Relaxed structures: Ni3Co

Biaxial strain was applied to Ni3Co in the (001) plane. Positive strain is tensile. The atoms and the rest of the lattice relaxed, so that the only stress is the imposed one.

Ni3Co (Pm-3m), spin-polarized, relaxed in SOGGA (VASP):
{"group": "Pm-3m", "cell": {"a": 3.453}, "sites": [["Co", "1a", 0, 0, 0], ["Ni", "3c", 0, 0.5, 0.5]]}

Ni3Co (Pm-3m), spin-polarized, relaxed in LDA (VASP):
{"group": "Pm-3m", "cell": {"a": 3.426}, "sites": [["Co", "1a", 0, 0, 0], ["Ni", "3c", 0, 0.5, 0.5]]}

Ni3Co (Pm-3m), spin-polarized, relaxed in r2SCAN+rVV10 (our DFT code) (doubtful: the cells may be in different spin or electronic states, so their differences needn't come from the stated change):
{"group": "Pm-3m", "cell": {"a": 3.476}, "sites": [["Co", "1a", 0, 0, 0], ["Ni", "3c", 0, 0.5, 0.5]]}

Ni3Co (Pm-3m), +0.8% biaxial strain in the (001) plane, spin-polarized, relaxed in r2SCAN (our DFT code) (doubtful: the cells may be in different spin or electronic states, so their differences needn't come from the stated change):
{"group": "P4/mmm", "cell": {"a": 3.516, "c": 3.427}, "sites": [["Co", "1a", 0, 0, 0], ["Ni", "1c", 0.5, 0.5, 0], ["Ni", "2e", 0, 0.5, 0.5]]}

Ni3Co (Pm-3m), +0.8% biaxial strain in the (001) plane, spin-polarized, relaxed in PBEsol (our DFT code):
{"group": "P4/mmm", "cell": {"a": 3.492, "c": 3.434}, "sites": [["Co", "1a", 0, 0, 0], ["Ni", "1c", 0.5, 0.5, 0], ["Ni", "2e", 0, 0.5, 0.5]]}

Ni3Co (Pm-3m), +0.8% biaxial strain in the (001) plane, spin-polarized, relaxed in SOGGA (VASP):
{"group": "P4/mmm", "cell": {"a": 3.481, "c": 3.422}, "sites": [["Co", "1a", 0, 0, 0], ["Ni", "1c", 0.5, 0.5, 0], ["Ni", "2e", 0, 0.5, 0.5]]}

Ni3Co (Pm-3m), +0.8% biaxial strain in the (001) plane, spin-polarized, relaxed in r2SCAN+rVV10 (our DFT code) (doubtful: the cells may be in different spin or electronic states, so their differences needn't come from the stated change):
{"group": "P4/mmm", "cell": {"a": 3.503, "c": 3.416}, "sites": [["Co", "1a", 0, 0, 0], ["Ni", "1c", 0.5, 0.5, 0], ["Ni", "2e", 0, 0.5, 0.5]]}

Ni3Co (Pm-3m), +0.8% biaxial strain in the (001) plane, spin-polarized, relaxed in HSE06 (our DFT code) (doubtful: the cells may be in different spin or electronic states, so their differences needn't come from the stated change):
{"group": "P4/mmm", "cell": {"a": 3.567, "c": 3.451}, "sites": [["Co", "1a", 0, 0, 0], ["Ni", "1c", 0.5, 0.5, 0], ["Ni", "2e", 0, 0.5, 0.5]]}

Ni3Co (Pm-3m), +1.6% biaxial strain in the (001) plane, spin-polarized, relaxed in r2SCAN (our DFT code) (doubtful: the cells may be in different spin or electronic states, so their differences needn't come from the stated change):
{"group": "P4/mmm", "cell": {"a": 3.544, "c": 3.394}, "sites": [["Co", "1a", 0, 0, 0], ["Ni", "1c", 0.5, 0.5, 0], ["Ni", "2e", 0, 0.5, 0.5]]}

Ni3Co (Pm-3m), +1.6% biaxial strain in the (001) plane, spin-polarized, relaxed in PBEsol (our DFT code):
{"group": "P4/mmm", "cell": {"a": 3.52, "c": 3.401}, "sites": [["Co", "1a", 0, 0, 0], ["Ni", "1c", 0.5, 0.5, 0], ["Ni", "2e", 0, 0.5, 0.5]]}

Ni3Co (Pm-3m), +1.6% biaxial strain in the (001) plane, spin-polarized, relaxed in SOGGA (VASP):
{"group": "P4/mmm", "cell": {"a": 3.508, "c": 3.389}, "sites": [["Co", "1a", 0, 0, 0], ["Ni", "1c", 0.5, 0.5, 0], ["Ni", "2e", 0, 0.5, 0.5]]}

Ni3Co (Pm-3m), +1.6% biaxial strain in the (001) plane, spin-polarized, relaxed in r2SCAN+rVV10 (our DFT code) (doubtful: the cells may be in different spin or electronic states, so their differences needn't come from the stated change):
{"group": "P4/mmm", "cell": {"a": 3.531, "c": 3.383}, "sites": [["Co", "1a", 0, 0, 0], ["Ni", "1c", 0.5, 0.5, 0], ["Ni", "2e", 0, 0.5, 0.5]]}

Ni3Co (Pm-3m), +1.6% biaxial strain in the (001) plane, spin-polarized, relaxed in HSE06 (our DFT code) (doubtful: the cells may be in different spin or electronic states, so their differences needn't come from the stated change):
{"group": "P4/mmm", "cell": {"a": 3.596, "c": 3.421}, "sites": [["Co", "1a", 0, 0, 0], ["Ni", "1c", 0.5, 0.5, 0], ["Ni", "2e", 0, 0.5, 0.5]]}

Ni3Co (Pm-3m), +2.4% biaxial strain in the (001) plane, spin-polarized, relaxed in r2SCAN (our DFT code) (doubtful: the cells may be in different spin or electronic states, so their differences needn't come from the stated change):
{"group": "P4/mmm", "cell": {"a": 3.572, "c": 3.36}, "sites": [["Co", "1a", 0, 0, 0], ["Ni", "1c", 0.5, 0.5, 0], ["Ni", "2e", 0, 0.5, 0.5]]}

Ni3Co (Pm-3m), +2.4% biaxial strain in the (001) plane, spin-polarized, relaxed in PBEsol (our DFT code):
{"group": "P4/mmm", "cell": {"a": 3.548, "c": 3.368}, "sites": [["Co", "1a", 0, 0, 0], ["Ni", "1c", 0.5, 0.5, 0], ["Ni", "2e", 0, 0.5, 0.5]]}

Ni3Co (Pm-3m), +2.4% biaxial strain in the (001) plane, spin-polarized, relaxed in SOGGA (VASP):
{"group": "P4/mmm", "cell": {"a": 3.536, "c": 3.356}, "sites": [["Co", "1a", 0, 0, 0], ["Ni", "1c", 0.5, 0.5, 0], ["Ni", "2e", 0, 0.5, 0.5]]}

Ni3Co (Pm-3m), +2.4% biaxial strain in the (001) plane, spin-polarized, relaxed in LDA (VASP):
{"group": "P4/mmm", "cell": {"a": 3.508, "c": 3.327}, "sites": [["Co", "1a", 0, 0, 0], ["Ni", "1c", 0.5, 0.5, 0], ["Ni", "2e", 0, 0.5, 0.5]]}

Ni3Co (Pm-3m), +2.4% biaxial strain in the (001) plane, spin-polarized, relaxed in r2SCAN+rVV10 (our DFT code) (doubtful: the cells may be in different spin or electronic states, so their differences needn't come from the stated change):
{"group": "P4/mmm", "cell": {"a": 3.559, "c": 3.35}, "sites": [["Co", "1a", 0, 0, 0], ["Ni", "1c", 0.5, 0.5, 0], ["Ni", "2e", 0, 0.5, 0.5]]}

Ni3Co (Pm-3m), +2.4% biaxial strain in the (001) plane, spin-polarized, relaxed in HSE06 (our DFT code) (doubtful: the cells may be in different spin or electronic states, so their differences needn't come from the stated change):
{"group": "P4/mmm", "cell": {"a": 3.624, "c": 3.391}, "sites": [["Co", "1a", 0, 0, 0], ["Ni", "1c", 0.5, 0.5, 0], ["Ni", "2e", 0, 0.5, 0.5]]}

Ni3Co (Pm-3m), +2.4% biaxial strain in the (001) plane, other dimensions held, spin-polarized, relaxed in r2SCAN (our DFT code) (doubtful: the cells may be in different spin or electronic states, so their differences needn't come from the stated change):
{"group": "P4/mmm", "cell": {"a": 3.572, "c": 3.488}, "sites": [["Co", "1a", 0, 0, 0], ["Ni", "1c", 0.5, 0.5, 0], ["Ni", "2e", 0, 0.5, 0.5]]}

Ni3Co (Pm-3m), +2.4% biaxial strain in the (001) plane, other dimensions held, spin-polarized, relaxed in PBEsol (our DFT code):
{"group": "P4/mmm", "cell": {"a": 3.548, "c": 3.465}, "sites": [["Co", "1a", 0, 0, 0], ["Ni", "1c", 0.5, 0.5, 0], ["Ni", "2e", 0, 0.5, 0.5]]}

Ni3Co (Pm-3m), +2.4% biaxial strain in the (001) plane, other dimensions held, spin-polarized, relaxed in SOGGA (VASP):
{"group": "P4/mmm", "cell": {"a": 3.536, "c": 3.453}, "sites": [["Co", "1a", 0, 0, 0], ["Ni", "1c", 0.5, 0.5, 0], ["Ni", "2e", 0, 0.5, 0.5]]}

Ni3Co (Pm-3m), +2.4% biaxial strain in the (001) plane, other dimensions held, spin-polarized, relaxed in r2SCAN+rVV10 (our DFT code) (doubtful: the cells may be in different spin or electronic states, so their differences needn't come from the stated change):
{"group": "P4/mmm", "cell": {"a": 3.559, "c": 3.476}, "sites": [["Co", "1a", 0, 0, 0], ["Ni", "1c", 0.5, 0.5, 0], ["Ni", "2e", 0, 0.5, 0.5]]}

Ni3Co (Pm-3m), +2.4% biaxial strain in the (001) plane, other dimensions held, spin-polarized, relaxed in HSE06 (our DFT code) (doubtful: the cells may be in different spin or electronic states, so their differences needn't come from the stated change):
{"group": "P4/mmm", "cell": {"a": 3.624, "c": 3.539}, "sites": [["Co", "1a", 0, 0, 0], ["Ni", "1c", 0.5, 0.5, 0], ["Ni", "2e", 0, 0.5, 0.5]]}
